Cs4SrCo3F12 (P1)

The starting structure is that of Cs4CaMg3F12 (R-3m), with Mg replaced by Co, and Ca replaced by Sr.

VASP relaxed the atoms and the lattice in PBE+U, with PBE PAW potentials (F, Co, Sr_sv, Cs_sv), a 520 eV cutoff, Gaussian smearing of 0.05 eV, U = 3.32 eV on Co d and 4×4×4 k-points along the computed cell's own vectors. r2SCAN was run once at that geometry, with no U, from the same starting spins. The spins are collinear and spin–orbit coupling is left out, so no moment has an orbital part. An atom's moment is the part within a sphere round it, so the atoms' moments needn't add up to the cell's. In a test, such moments on V to Ni lay typically 0.2 to 0.4 μB from measured ordered moments. In a test, a search of spin orders like the one below ended with antiparallel spins for three in four known antiferromagnets, and with parallel ones for seven in eight ferromagnets.

Computing times, on virtual CPUs of a shared server
Method | k-points | Work | Runs | Total CPU time
PBE+U (VASP) | 4×4×4 | 1 cell of 20 atoms, relaxed | 12 | 34 h
r2SCAN (VASP) | 4×4×4 | 1 cell of 20 atoms, fixed geometry | 1 | 39 h
A total includes any relaxation, mostly from another method's geometry, and further runs for band edges, spin states, other properties or references, whose cells and meshes can differ.

The relaxed crystal lies within 0.1 Å of the higher symmetry R-3m. In a test of crystals so near a higher symmetry, about one in twenty had stopped over 1 meV per atom short of its minimum. The PBE+U formation energy is against the pure elements, each relaxed by the same method but with no U on Co. It includes the fitted corrections of Wang et al. (2021) that the Materials Project uses: −0.462 eV for each F and −1.638 eV for each Co. In a test on known compounds, such values lay typically 0.05 eV per atom from measured enthalpies, and over 0.18 in one case of ten. It doesn't show whether the crystal is stable against other compounds.

The crystal is triclinic (P1). Its 20-atom cell in JSON:
{"lattice_angstrom": [[-6.4411, 0.0026, 0.0039], [3.2228, -5.582, 0.0018], [3.2134, 1.852, 10.4538]], "species": ["F", "F", "F", "F", "F", "F", "F", "F", "F", "F", "F", "F", "Co", "Co", "Co", "Sr", "Cs", "Cs", "Cs", "Cs"], "fractional": [[0.913, 0.6926, 0.1341], [0.4435, 0.224, 0.1321], [0.9117, 0.2238, 0.1321], [0.5552, 0.7797, 0.8693], [0.0891, 0.3142, 0.8678], [0.0894, 0.7784, 0.8675], [0.1969, 0.5982, 0.3717], [0.7723, 0.5985, 0.3722], [0.7722, 0.176, 0.3703], [0.229, 0.8262, 0.6284], [0.2266, 0.4048, 0.6265], [0.804, 0.4027, 0.627], [0.9994, 0.5013, 0.4985], [0.8215, 0.4117, 0.2322], [0.178, 0.5891, 0.7646], [0.0002, 0.001, 0.9993], [0.2637, 0.1343, 0.3938], [0.7341, 0.8674, 0.6018], [0.4357, 0.7191, 0.1529], [0.564, 0.2808, 0.8435]]}

Spin moments in μB, in the same order of atoms:
PBE+U: 0.03 0.03 0.03 −0.03 −0.03 −0.03 0.06 0.06 0.05 0.00 0.00 0.01 2.78 2.79 −2.79 0.00 0.00 0.00 0.00 0.00
r2SCAN: 0.04 0.04 0.04 −0.04 −0.04 −0.03 0.07 0.07 0.06 0.00 0.01 0.01 2.75 2.75 −2.76 0.00 0.00 0.00 0.00 0.00

Net spin moment of the 20-atom cell: PBE+U gives 3.00 μB, r2SCAN gives 3.00 μB
Formation energy: PBE+U gives −2.922 eV/atom
Volume: PBE+U gives 18.79 Å³ per atom

In PBE+U the state given has antiparallel spins that don't cancel, and a gap at the computed k-points. Its spins started with sizes of 4 μB on Co. The crystal was first relaxed from a start with parallel spins, and two other patterns of signs were then tried at that geometry. The lower lay 260 meV per atom of Co below the first state, so it was relaxed in its turn and was taken further. The first had parallel spins, with a net moment of 9.00 μB for this cell. An order that wasn't tried may lie lower. While the symmetry was kept, the lowest of these states had partly filled d levels and no gap. So it was relaxed again with no symmetry, which lets the d orbitals fill otherwise. That lowered it by 94 meV per atom, and gave the structure and values here. The orders weren't compared again. Any distortions of under 0.02 Å were then averaged out. The crystal started in the space group R-3m and ended in P1. That change may belong to this one state at 0 K, and need not be seen in a sample.